Relaxed structures: GeSb2Se2Te2

In GeSb2Se2Te2, one Se atom in 8 was replaced by P, As or Bi. All runs used one cell of 28 atoms, in which the atoms and the lattice relaxed.

GeSb2Se2Te2 (R-3m), relaxed in PBEsol (VASP):
{"group": "R-3m", "cell": {"a": 4.09, "c": 38.141}, "sites": [["Ge", "3a", 0, 0, 0], ["Sb", "6c", 0, 0, 0.1373], ["Se", "6c", 0, 0, 0.295], ["Te", "6c", 0, 0, 0.4235]]}

P substituting for Se in GeSb2Se2Te2 (R-3m), 1 in 8, relaxed in PBEsol (VASP):
28
Lattice="-4.0843 7.0742 0 -4.1534 -7.1141 -0.0022 -4.127 -2.3827 12.519" pbc="T T T"
Se -4.269 -2.467 1.373
Se -6.269 1.094 1.384
Se -2.214 1.111 1.373
Se -4.227 4.597 1.373
Te -4.133 -4.703 3.419
Te -6.138 -1.231 3.419
Te -2.044 -1.182 3.386
Te -4.04 2.381 3.451
Sb -8.198 -0.019 5.15
Sb -4.081 0.014 5.176
Sb -6.111 3.53 5.176
Sb -6.033 -3.486 5.406
Sb -6.164 -5.974 7.343
Sb -8.254 -2.355 7.343
Sb -4.033 -2.331 7.332
Sb -6.176 1.148 7.33
Te -8.231 -4.755 9.064
Te -6.15 -1.205 9.126
Te -8.201 2.347 9.126
Te -10.07 -1.1 9.388
Se -8.399 -7.192 11.043
Se -10.426 -3.682 11.043
Se -6.299 -3.639 11.014
P -8.38 -0.124 11.016
Ge -8.264 -2.281 12.436
Ge -10.189 1.054 12.436
Ge -10.284 -5.94 12.509
Ge -4.143 -2.394 12.5

As substituting for Se in GeSb2Se2Te2 (R-3m), 1 in 8, relaxed in PBEsol (VASP):
28
Lattice="-4.1582 7.1238 0.0082 -4.0904 -7.0847 -0.0001 -4.1255 -2.341 12.5646" pbc="T T T"
Ge -2.135 -3.497 0.001
Ge -0.015 0.003 0.022
Se -4.024 -2.404 1.409
Se -6.055 1.144 1.416
Se -1.971 1.132 1.43
Se -4.022 4.667 1.415
Te -6.229 -1.13 3.411
Te -4.141 -4.678 3.468
Te -2.112 -1.163 3.466
Te -4.224 2.436 3.486
Sb -6.244 -3.49 5.22
Sb -8.298 0.065 5.203
Sb -4.193 0.063 5.219
Sb -6.385 3.685 5.433
Sb -4.221 -2.289 7.333
Sb -6.187 -5.877 7.36
Sb -8.266 -2.282 7.397
Sb -6.249 1.211 7.396
Te -8.274 -4.672 9.132
Te -10.359 -1.104 9.174
Te -8.316 2.434 9.173
Te -6.403 -1.03 9.372
Se -8.112 -7.108 11.108
Se -10.199 -3.562 11.091
Se -6.084 -3.597 11.108
As -8.183 -0.002 11.076
Ge -8.274 -2.286 12.547
Ge -6.251 1.224 12.544

Bi substituting for Se in GeSb2Se2Te2 (R-3m), 1 in 8, relaxed in PBEsol (VASP):
{"group": "R3m", "cell": {"a": 8.199, "c": 38.508}, "sites": [["Bi", "3a", 0, 0, 0.2937], ["Ge", "3a", 0, 0, 0.0009], ["Ge", "9b", 0.1774, 0.3547, 0.3344], ["Sb", "3a", 0, 0, 0.1386], ["Sb", "3a", 0, 0, 0.8547], ["Sb", "9b", 0.1671, 0.3343, 0.4715], ["Sb", "9b", 0.1677, 0.3355, 0.1962], ["Se", "3a", 0, 0, 0.7066], ["Se", "9b", 0.0048, 0.5024, 0.2955], ["Se", "9b", 0.1675, 0.335, 0.0372], ["Te", "3a", 0, 0, 0.4226], ["Te", "3a", 0, 0, 0.577], ["Te", "9b", 0.1668, 0.3337, 0.9088], ["Te", "9b", 0.1689, 0.3377, 0.7583]]}
